Relaxed structures: MnCo2Al3

In MnCo2Al3, every Co atom was replaced by Fe, Ni, Rh or Ir. Each began in the structure of MnCo2Al3, and the atoms and the lattice relaxed within its symmetry.

MnCo2Al3 (P4/mmm), spin-polarized, relaxed in AM05 (VASP):
{"group": "P4/mmm", "cell": {"a": 2.817, "c": 8.8}, "sites": [["Al", "1d", 0.5, 0.5, 0.5], ["Al", "2h", 0.5, 0.5, 0.1788], ["Co", "2g", 0, 0, 0.3392], ["Mn", "1a", 0, 0, 0]]}

MnCo2Al3 (P4/mmm), spin-polarized, relaxed in SOGGA (VASP):
{"group": "P4/mmm", "cell": {"a": 2.814, "c": 8.794}, "sites": [["Al", "1d", 0.5, 0.5, 0.5], ["Al", "2h", 0.5, 0.5, 0.1789], ["Co", "2g", 0, 0, 0.3392], ["Mn", "1a", 0, 0, 0]]}

MnCo2Al3 (P4/mmm), spin-polarized, relaxed in HSE06 (our DFT code) (doubtful):
{"group": "P4/mmm", "cell": {"a": 2.811, "c": 9.422}, "sites": [["Al", "1d", 0.5, 0.5, 0.5], ["Al", "2h", 0.5, 0.5, 0.1937], ["Co", "2g", 0, 0, 0.3466], ["Mn", "1a", 0, 0, 0]]}

MnFe2Al3 (P4/mmm), spin-polarized, relaxed in AM05 (VASP):
{"group": "P4/mmm", "cell": {"a": 2.849, "c": 8.761}, "sites": [["Al", "1d", 0.5, 0.5, 0.5], ["Al", "2h", 0.5, 0.5, 0.1806], ["Fe", "2g", 0, 0, 0.3374], ["Mn", "1a", 0, 0, 0]]}

MnFe2Al3 (P4/mmm), spin-polarized, relaxed in SOGGA (VASP):
{"group": "P4/mmm", "cell": {"a": 2.846, "c": 8.754}, "sites": [["Al", "1d", 0.5, 0.5, 0.5], ["Al", "2h", 0.5, 0.5, 0.1807], ["Fe", "2g", 0, 0, 0.3375], ["Mn", "1a", 0, 0, 0]]}

MnFe2Al3 (P4/mmm), spin-polarized, relaxed in HSE06 (our DFT code) (doubtful):
{"group": "P4/mmm", "cell": {"a": 2.839, "c": 10.374}, "sites": [["Al", "1d", 0.5, 0.5, 0.5], ["Al", "2h", 0.5, 0.5, 0.1901], ["Fe", "2g", 0, 0, 0.3419], ["Mn", "1a", 0, 0, 0]]}

MnNi2Al3 (P4/mmm), spin-polarized, relaxed in AM05 (VASP):
{"group": "P4/mmm", "cell": {"a": 2.808, "c": 9.135}, "sites": [["Al", "1d", 0.5, 0.5, 0.5], ["Al", "2h", 0.5, 0.5, 0.1771], ["Mn", "1a", 0, 0, 0], ["Ni", "2g", 0, 0, 0.3379]]}

MnNi2Al3 (P4/mmm), spin-polarized, relaxed in SOGGA (VASP):
{"group": "P4/mmm", "cell": {"a": 2.801, "c": 9.147}, "sites": [["Al", "1d", 0.5, 0.5, 0.5], ["Al", "2h", 0.5, 0.5, 0.1773], ["Mn", "1a", 0, 0, 0], ["Ni", "2g", 0, 0, 0.3381]]}

MnRh2Al3 (P4/mmm), spin-polarized, relaxed in AM05 (VASP):
{"group": "P4/mmm", "cell": {"a": 2.936, "c": 8.934}, "sites": [["Al", "1d", 0.5, 0.5, 0.5], ["Al", "2h", 0.5, 0.5, 0.1625], ["Mn", "1a", 0, 0, 0], ["Rh", "2g", 0, 0, 0.3327]]}

MnRh2Al3 (P4/mmm), spin-polarized, relaxed in SOGGA (VASP):
{"group": "P4/mmm", "cell": {"a": 2.93, "c": 8.949}, "sites": [["Al", "1d", 0.5, 0.5, 0.5], ["Al", "2h", 0.5, 0.5, 0.1635], ["Mn", "1a", 0, 0, 0], ["Rh", "2g", 0, 0, 0.333]]}

MnIr2Al3 (P4/mmm), spin-polarized, relaxed in AM05 (VASP):
{"group": "P4/mmm", "cell": {"a": 2.946, "c": 8.957}, "sites": [["Al", "1d", 0.5, 0.5, 0.5], ["Al", "2h", 0.5, 0.5, 0.1598], ["Ir", "2g", 0, 0, 0.3312], ["Mn", "1a", 0, 0, 0]]}

MnIr2Al3 (P4/mmm), spin-polarized, relaxed in SOGGA (VASP):
{"group": "P4/mmm", "cell": {"a": 2.943, "c": 8.961}, "sites": [["Al", "1d", 0.5, 0.5, 0.5], ["Al", "2h", 0.5, 0.5, 0.1604], ["Ir", "2g", 0, 0, 0.3313], ["Mn", "1a", 0, 0, 0]]}

MnRh2Al3 (P4/mmm), held on the lattice of MnCo2Al3, spin-polarized, relaxed in PBEsol (our DFT code):
{"group": "P4/mmm", "cell": {"a": 2.817, "c": 8.807}, "sites": [["Al", "1d", 0.5, 0.5, 0.5], ["Al", "2h", 0.5, 0.5, 0.1599], ["Mn", "1a", 0, 0, 0], ["Rh", "2g", 0, 0, 0.332]]}

MnRh2Al3 (P4/mmm), held on the lattice of MnCo2Al3, spin-polarized, relaxed in AM05 (VASP):
{"group": "P4/mmm", "cell": {"a": 2.818, "c": 8.8}, "sites": [["Al", "1d", 0.5, 0.5, 0.5], ["Al", "2h", 0.5, 0.5, 0.1596], ["Mn", "1a", 0, 0, 0], ["Rh", "2g", 0, 0, 0.3319]]}

MnRh2Al3 (P4/mmm), held on the lattice of MnCo2Al3, spin-polarized, relaxed in SOGGA (VASP):
{"group": "P4/mmm", "cell": {"a": 2.814, "c": 8.794}, "sites": [["Al", "1d", 0.5, 0.5, 0.5], ["Al", "2h", 0.5, 0.5, 0.1601], ["Mn", "1a", 0, 0, 0], ["Rh", "2g", 0, 0, 0.332]]}

MnRh2Al3 (P4/mmm), held on the lattice of MnCo2Al3, spin-polarized, relaxed in r2SCAN (our DFT code):
{"group": "P4/mmm", "cell": {"a": 2.861, "c": 8.82}, "sites": [["Al", "1d", 0.5, 0.5, 0.5], ["Al", "2h", 0.5, 0.5, 0.1655], ["Mn", "1a", 0, 0, 0], ["Rh", "2g", 0, 0, 0.3332]]}

MnRh2Al3 (P4/mmm), held on the lattice of MnCo2Al3, spin-polarized, relaxed in HSE06 (our DFT code) (doubtful):
{"group": "P4/mmm", "cell": {"a": 2.887, "c": 9.396}, "sites": [["Al", "1d", 0.5, 0.5, 0.5], ["Al", "2h", 0.5, 0.5, 0.1784], ["Mn", "1a", 0, 0, 0], ["Rh", "2g", 0, 0, 0.3398]]}
